Crystal record: TaSn4S7Se3 (P3m1)

The starting structure is that of SnS2 (P-3m1), with 3/10 of the S replaced by Se and 1/5 of the Sn replaced by Ta in one ordered arrangement.

Method
Structure relaxed by r2SCAN+D3(BJ) in the program VASP. Also run on that structure: the hybrid HSE06+D3(BJ) (VASP). Relaxed separately: rev-vdW-DF2 (VASP).

Computing times, on virtual CPUs of a shared Intel Xeon server
Method | k-points | One run
r2SCAN+D3(BJ) (VASP) | 11×11×1 | not given
r2SCAN+D3(BJ) (GPAW) | 11×11×1 | 5.8 min on 8 CPUs
rev-vdW-DF2 (VASP) | 11×11×1 | not given
SCAN (VASP) | 11×11×1 | not given
MS0 (VASP) | 11×11×1 | not given
HSE06+D3(BJ) (VASP) | 10×10×1 | not given
One run is the wall time to compute the 15-atom cell from scratch, at fixed geometry with those k-points, plus any analysis of its bands, orbitals and charges, which differs between methods. HSE06+D3(BJ) (VASP) takes its exact exchange from every second k-point along each axis.

The formation energy's elemental references include the S8 molecule. HSE06+D3(BJ) tends to make a metal's bands too wide and its moments too large, so a GGA is often nearer to measurement. The density of states is a broadened average over interpolated bands, and can be 20% or more from the value at the Fermi level itself.

Structure
The crystal is trigonal (P3m1). Its primitive cell in extended XYZ format, in Å:
15
Lattice="3.6481 0 0 -1.8241 3.1594 0 0 0 30.1111" pbc="T T T"
S 0 2.106 1.652
S 1.824 1.053 4.551
S 1.824 1.053 10.481
S 0 2.106 13.415
S 1.824 1.053 16.425
S 1.824 1.053 22.621
S 1.824 1.053 28.829
Se 0 2.106 7.502
Se 0 2.106 19.523
Se 0 2.106 25.721
Sn 0 0 0.187
Sn 0 0 11.952
Sn 0 0 17.899
Sn 0 0 24.096
Ta 0 0 5.922

Properties
Formation energy (eV/atom): r2SCAN+D3(BJ) gives −0.622, rev-vdW-DF2 gives −0.541
Volume per atom (Å³): r2SCAN+D3(BJ) gives 23.14, rev-vdW-DF2 gives 23.14
Density of states within 0.4 eV of E_F (states/eV per atom): r2SCAN+D3(BJ) gives 0.17, HSE06+D3(BJ) gives 0.12, rev-vdW-DF2 gives 0.19

It has no band gap in r2SCAN+D3(BJ), and the states at the Fermi level are mainly Ta d. It has none in HSE06+D3(BJ) either.